Mn3AuZn2 (P-3m1)

The starting structure is that of MnZn (Pm-3m), with 1/3 of the Zn replaced by Au in one ordered arrangement.

Method
The geometry is from PBEsol (GPAW, 550 eV cutoff) under symmetry constraints. Single-point runs followed with LAK (VASP) and all-electron LDA (FLEUR). Values from the machine-learned potential SevenNet-l3i5 follow a separate relaxation.

Computing times, on virtual CPUs of a shared server
Method | k-points | One run
PBEsol (GPAW) | 10×10×7 | 4.1 min on 8 CPUs
LDA (FLEUR) | 10×10×7 | not given
LAK (VASP) | 10×10×7 | not given
SevenNet-l3i5 | n/a | under 1 s on 1 CPU
One run is the wall time to compute the 6-atom cell from scratch, at fixed geometry with those k-points, plus any analysis of its bands, orbitals and charges, which differs between methods.

The density of states is a broadened average over interpolated bands, and can be 20% or more from the value at the Fermi level itself. The formation energy's elemental references include antiferromagnetic fcc Mn. The spins were started parallel, and another order may lie lower.

Structure
The crystal is trigonal (P-3m1). Its primitive cell in JSON:
{"lattice_angstrom": [[4.3032, 0.0, 0.0], [-2.1516, 3.7267, 0.0], [0.0, 0.0, 5.2898]], "species": ["Mn", "Mn", "Mn", "Zn", "Zn", "Au"], "fractional": [[0.0, 0.0, 0.0], [0.6667, 0.3333, 0.3102], [0.3333, 0.6667, 0.6898], [0.6667, 0.3333, 0.8249], [0.3333, 0.6667, 0.1751], [0.0, 0.0, 0.5]]}

Stability
At 0 K, SevenNet-l3i5 finds it unstable, with imaginary vibration in a supercell of 48 atoms (down to 33i cm⁻¹). In PBEsol it is unstable against its elements.

Properties
Property | Method and value
Formation energy (eV/atom) | PBEsol gives 0.162, SevenNet-l3i5 gives 0.022
Spin moment per atom (μB) | PBEsol gives 1.73, LAK gives 1.95, LDA gives 1.61
Volume per atom (Å³) | PBEsol gives 14.14, SevenNet-l3i5 gives 14.69
Bulk modulus (GPa) | SevenNet-l3i5 gives 110
Density of states at E_F (states/eV per atom) | PBEsol gives 0.79, LAK gives 0.37, LDA gives 0.95

It has no band gap in PBEsol, and the states at the Fermi level are mainly Mn d.